Tetragonal Pb4S3Se from first principles

This crystal was modelled from Pb4S3Se (P4/mmm; itself made from PbS by substitution) by rearranging the S and Se atoms into a pattern of space group I4/mmm.

Structure relaxed by PBEsol in the program Quantum ESPRESSO. Also run on that structure: the hybrid HSE06 (VASP). Relaxed separately: the machine-learned potential SevenNet-0.

Computing times, on virtual CPUs of a shared server
Method | k-points | One run
PBEsol (Quantum ESPRESSO) | 5×5×5 | 4.2 min on 8 CPUs
HSE06 (VASP) | 3×3×3 | not given
SevenNet-0 | n/a | under 1 s on 1 CPU
One run is the wall time to compute the 16-atom cell from scratch, at fixed geometry with those k-points, plus any analysis of its bands, orbitals and charges, which differs between methods.

Spin-orbit coupling is left out of the properties listed below, though the crystal holds Pb. The formation energy's elemental references include the S8 molecule.

Property | Method and value
Band gap (eV) | PBEsol gives 0.11, HSE06 gives 0.65
Formation energy (eV/atom) | PBEsol gives −0.552, SevenNet-0 gives −0.545
Volume per atom (Å³) | PBEsol gives 26.34, SevenNet-0 gives 27.85

The PBEsol gap is so narrow that the bands may be crossed or inverted.

At 0 K, SevenNet-0 finds it unstable, with imaginary vibration at the zone centre (down to 29i cm⁻¹).

data_Pb4S3Se
_symmetry_space_group_name_H-M 'I4/mmm'
_symmetry_Int_Tables_number 139
_cell_length_a 5.95
_cell_length_b 5.95
_cell_length_c 23.805
_cell_angle_alpha 90
_cell_angle_beta 90
_cell_angle_gamma 90
loop_
_atom_site_label
_atom_site_fract_x
_atom_site_fract_y
_atom_site_fract_z
S1 0 0.5 0
S2 0 0 0.3763
Se1 0 0 0.1264
S3 0 0.5 0.25
Pb1 0 0.5 0.1249
Pb2 0 0 0.5
Pb3 0 0 0
Pb4 0 0 0.2541